Relaxed structures: SnSi4Ge5

In SnSi4Ge5, one Si atom in 12 (site 4 of 4) was replaced by B, Ga or Bi. All runs used one cell of 30 atoms, in which the atoms and the lattice relaxed.

SnSi4Ge5 (Cm), relaxed in r2SCAN (VASP):
{"group": "Cm", "cell": {"a": 13.25, "b": 3.994, "c": 9.789, "beta": 119.35}, "sites": [["Ge", "2a", 0.0137, 0, 0.7737], ["Ge", "2a", 0.103, 0.5, 0.155], ["Ge", "2a", 0.1851, 0, 0.5467], ["Ge", "2a", 0.3028, 0.5, 0.9462], ["Ge", "2a", 0.3959, 0, 0.3294], ["Si", "2a", 0.0042, 0, 0.0108], ["Si", "2a", 0.0957, 0.5, 0.3965], ["Si", "2a", 0.2034, 0, 0.8033], ["Si", "2a", 0.2971, 0.5, 0.1889], ["Sn", "2a", 0.3992, 0, 0.5997]]}

B substituting for Si (site 4 of 4) in SnSi4Ge5 (Cm), 1 in 12, relaxed in r2SCAN (VASP):
30
Lattice="6.5772 -5.9182 0.0124 6.5772 5.9182 0.0124 -4.7673 0 8.4514" pbc="T T T"
Ge 9.041 -1.973 0.26
Ge 2.318 -0.01 0.441
Ge 8.895 1.983 0.454
Si 9.526 -0.025 1.633
Si 2.949 1.998 1.62
Si 2.995 -1.973 1.661
Ge 5.368 -1.973 1.907
Ge 11.873 0.038 1.935
Ge 5.295 1.935 1.922
Sn 5.973 3.945 3.404
Sn 6.002 -3.935 3.483
Sn 6.002 -0.011 3.483
Ge 1.973 -1.973 3.837
Ge 8.584 0 3.848
Ge 2.007 1.973 3.835
Si 2.506 -3.931 5.124
Si 2.506 -0.014 5.124
Si 2.381 3.945 5.16
Ge 4.707 3.945 5.701
Ge 4.802 -3.739 5.818
Ge 4.802 -0.206 5.818
Si -1.2 0.05 6.839
B 5.389 -1.973 6.881
Si 5.377 1.923 6.851
Ge 1.187 -3.944 7.141
Ge 1.187 -0.001 7.141
Ge 0.937 3.945 7.132
Si 1.877 -1.973 8.345
Si 1.774 2.004 8.348
Si 8.352 -0.031 8.36

B substituting for Si (site 4 of 4) in SnSi4Ge5 (Cm), 1 in 12, relaxed in PBEsol (GPAW):
30
Lattice="6.5827 -5.9222 0.0124 6.5827 5.9222 0.0124 -4.7713 0 8.4518" pbc="T T T"
Ge 9.057 -1.974 0.247
Ge 2.32 -0.013 0.441
Ge 8.903 1.988 0.454
Si 9.53 -0.028 1.628
Si 2.947 2.002 1.616
Si 3.005 -1.974 1.664
Ge 5.385 -1.974 1.916
Ge 11.883 0.044 1.939
Ge 5.3 1.93 1.927
Sn 5.972 3.948 3.401
Sn 6.008 -3.939 3.492
Sn 6.008 -0.009 3.492
Ge 1.964 -1.974 3.836
Ge 8.59 -0.001 3.847
Ge 2.007 1.975 3.835
Si 2.511 -3.934 5.123
Si 2.511 -0.014 5.123
Si 2.374 3.948 5.168
Ge 4.709 3.948 5.698
Ge 4.809 -3.73 5.823
Ge 4.809 -0.219 5.823
Si -1.202 0.055 6.835
Si 5.381 1.919 6.847
B 5.394 -1.974 6.88
Ge 1.188 -3.948 7.141
Ge 1.188 0 7.141
Ge 0.923 3.948 7.134
Si 1.887 -1.974 8.342
Si 1.777 2.01 8.345
Si 8.36 -0.036 8.357

Ga substituting for Si (site 4 of 4) in SnSi4Ge5 (Cm), 1 in 12, relaxed in r2SCAN (VASP):
30
Lattice="6.6575 -5.9872 0.012 6.6575 5.9872 0.012 -4.8263 0 8.5229" pbc="T T T"
Ge 8.999 -1.996 0.483
Ge 2.374 0.014 0.463
Ge 9.032 1.982 0.475
Si 2.986 -1.996 1.683
Si 9.654 -0.017 1.702
Si 2.997 2.012 1.69
Ge 5.349 -1.996 1.943
Ge 12.035 -0.012 1.927
Ge 5.378 2.008 1.914
Sn 6.054 -4.003 3.437
Sn 6.054 0.011 3.437
Sn 6.096 3.991 3.433
Ge 2.015 -1.996 3.886
Ge 8.638 -0.006 3.888
Ge 1.98 2.002 3.876
Si 2.475 -4.008 5.157
Si 2.475 0.016 5.157
Si 2.498 3.991 5.16
Ge 4.789 -4.014 5.731
Ge 4.789 0.022 5.731
Ge 4.824 3.991 5.723
Ga 5.469 -1.996 6.924
Si -1.209 -0.004 6.903
Si 5.448 1.999 6.915
Ge 1.202 -3.992 7.218
Ge 1.202 0 7.218
Ge 1.231 3.991 7.205
Si 8.511 -0.006 8.444
Si 1.854 2.002 8.432
Si 1.825 -1.996 8.467

Ga substituting for Si (site 4 of 4) in SnSi4Ge5 (Cm), 1 in 12, relaxed in PBEsol (GPAW):
30
Lattice="6.6672 -5.9949 0.0122 6.6672 5.9949 0.0122 -4.8331 0 8.5273" pbc="T T T"
Ge 9.01 -1.998 0.485
Ge 2.38 0.016 0.465
Ge 9.047 1.982 0.477
Si 2.987 -1.998 1.684
Si 9.669 -0.018 1.705
Si 3.002 2.016 1.693
Ge 12.058 -0.015 1.931
Ge 5.39 2.013 1.919
Ge 5.356 -1.998 1.951
Sn 6.061 -4.009 3.438
Sn 6.061 0.013 3.438
Sn 6.11 3.997 3.435
Ge 2.016 -1.998 3.889
Ge 8.642 -0.006 3.89
Ge 1.975 2.005 3.878
Si 2.475 -4.014 5.159
Si 2.475 0.018 5.159
Si 2.502 3.997 5.16
Ge 4.797 -4.019 5.729
Ge 4.797 0.023 5.729
Ge 4.834 3.997 5.72
Ga 5.479 -1.998 6.929
Si -1.21 -0.005 6.907
Si 5.458 2.003 6.919
Ge 1.202 -3.996 7.223
Ge 1.202 -0.001 7.223
Ge 1.236 3.997 7.208
Si 8.529 -0.006 8.446
Si 1.862 2.004 8.433
Si 1.827 -1.998 8.472

Bi substituting for Si (site 4 of 4) in SnSi4Ge5 (Cm), 1 in 12, relaxed in r2SCAN (VASP):
30
Lattice="6.7011 -6.0598 -0.0077 6.7011 6.0598 -0.0077 -4.8834 0 8.5826" pbc="T T T"
Ge 2.391 0.021 0.476
Ge 9.092 1.999 0.469
Ge 8.912 -2.02 0.7
Si 2.971 -2.02 1.682
Si 9.729 0.01 1.723
Si 3.028 2.01 1.73
Ge 5.335 -2.02 1.938
Ge 12.127 -0.04 1.903
Ge 5.426 2.06 1.911
Sn 6.09 -4.053 3.358
Sn 6.09 0.013 3.358
Sn 6.142 4.04 3.431
Ge 2.025 -2.02 3.894
Ge 8.681 0.003 3.887
Ge 1.979 2.017 3.895
Si 2.546 4.04 5.122
Si 2.422 -4.055 5.171
Si 2.422 0.015 5.171
Ge 4.753 -4.273 5.604
Ge 4.753 0.233 5.604
Ge 4.867 4.04 5.735
Bi 5.479 -2.02 6.958
Si -1.241 -0.041 6.976
Si 5.46 2.06 6.968
Ge 1.188 -4.041 7.258
Ge 1.188 0.001 7.258
Ge 1.512 4.04 7.262
Si 1.856 -6.04 8.491
Si 1.742 -2.02 8.516
Si 1.856 2 8.491

Bi substituting for Si (site 4 of 4) in SnSi4Ge5 (Cm), 1 in 12, relaxed in PBEsol (GPAW):
30
Lattice="6.6979 -6.0676 -0.0046 6.6979 6.0676 -0.0046 -4.8771 0 8.5797" pbc="T T T"
Ge 2.389 0.022 0.479
Ge 9.087 2 0.475
Ge 8.915 -2.023 0.702
Si 2.965 -2.023 1.677
Si 9.729 0.013 1.725
Si 3.031 2.01 1.73
Ge 5.336 -2.023 1.942
Ge 12.127 -0.044 1.919
Ge 5.429 2.067 1.923
Sn 6.089 -4.056 3.357
Sn 6.089 0.011 3.357
Sn 6.144 4.045 3.441
Ge 2.027 -2.023 3.895
Ge 8.673 0.005 3.889
Ge 1.975 2.018 3.894
Si 2.541 4.045 5.114
Si 2.42 -4.058 5.17
Si 2.42 0.012 5.17
Ge 4.759 -4.274 5.606
Ge 4.759 0.229 5.606
Ge 4.865 4.045 5.736
Bi 5.478 -2.023 6.959
Si -1.236 -0.042 6.978
Si 5.462 2.064 6.974
Ge 1.19 -4.045 7.259
Ge 1.19 0 7.259
Ge 1.506 4.045 7.263
Si 1.857 -6.045 8.489
Si 1.748 -2.023 8.509
Si 1.857 2 8.489
